Relaxed structures: BaAgBiTe3

In BaAgBiTe3, every Ag atom was replaced by Li, Na or K. Each began in the structure of BaAgBiTe3, and the atoms and the lattice relaxed within its symmetry.

BaAgBiTe3 (P21/m), relaxed in PBEsol (VASP):
{"group": "P2_1/m", "cell": {"a": 9.204, "b": 4.509, "c": 9.873, "beta": 102.96}, "sites": [["Ag", "2e", 0.0728, 0.75, 0.0831], ["Ba", "2e", 0.1821, 0.75, 0.7552], ["Bi", "2e", 0.3302, 0.25, 0.3509], ["Te", "2e", 0.105, 0.75, 0.3807], ["Te", "2e", 0.2414, 0.25, 0.0252], ["Te", "2e", 0.4392, 0.25, 0.6696]]}

BaLiBiTe3 (P21/m), relaxed in PBEsol (VASP):
{"group": "P2_1/m", "cell": {"a": 9.239, "b": 4.539, "c": 9.891, "beta": 104.55}, "sites": [["Ba", "2e", 0.1971, 0.75, 0.7535], ["Bi", "2e", 0.3231, 0.25, 0.3476], ["Li", "2e", 0.087, 0.75, 0.095], ["Te", "2e", 0.101, 0.75, 0.3831], ["Te", "2e", 0.2192, 0.25, 0.0203], ["Te", "2e", 0.4473, 0.25, 0.6693]]}

BaNaBiTe3 (P21/m), relaxed in PBEsol (VASP):
{"group": "P2_1/m", "cell": {"a": 8.571, "b": 4.742, "c": 10.63, "beta": 111.24}, "sites": [["Ba", "2e", 0.2672, 0.75, 0.7841], ["Bi", "2e", 0.2909, 0.25, 0.3631], ["Na", "2e", 0.112, 0.75, 0.1128], ["Te", "2e", 0.0693, 0.75, 0.3997], ["Te", "2e", 0.2776, 0.25, 0.0284], ["Te", "2e", 0.4688, 0.25, 0.6571]]}

BaKBiTe3 (P21/m), relaxed in PBEsol (VASP):
{"group": "P2_1/m", "cell": {"a": 8.253, "b": 4.658, "c": 11.948, "beta": 90.6}, "sites": [["Ba", "2e", 0.0825, 0.75, 0.6607], ["Bi", "2e", 0.4065, 0.75, 0.3276], ["K", "2e", 0.2519, 0.25, 0.9952], ["Te", "2e", 0.1052, 0.75, 0.1834], ["Te", "2e", 0.2775, 0.25, 0.4923], ["Te", "2e", 0.4379, 0.75, 0.8069]]}

BaKBiTe3 (P21/m), held on the lattice of BaAgBiTe3, relaxed in r2SCAN (VASP):
{"group": "P2_1/m", "cell": {"a": 9.402, "b": 4.574, "c": 10.066, "beta": 103.64}, "sites": [["Ba", "2e", 0.2659, 0.75, 0.7759], ["Bi", "2e", 0.3055, 0.25, 0.3763], ["K", "2e", 0.0858, 0.75, 0.1095], ["Te", "2e", 0.0979, 0.75, 0.4255], ["Te", "2e", 0.2908, 0.25, 0.0256], ["Te", "2e", 0.4718, 0.25, 0.6643]]}

BaKBiTe3 (P21/m), held on the lattice of BaAgBiTe3, relaxed in PBEsol (VASP):
{"group": "P2_1/m", "cell": {"a": 9.204, "b": 4.509, "c": 9.873, "beta": 102.95}, "sites": [["Ba", "2e", 0.2516, 0.75, 0.7689], ["Bi", "2e", 0.306, 0.25, 0.3688], ["K", "2e", 0.0868, 0.75, 0.1039], ["Te", "2e", 0.0891, 0.75, 0.4194], ["Te", "2e", 0.3008, 0.25, 0.0263], ["Te", "2e", 0.4675, 0.25, 0.6662]]}
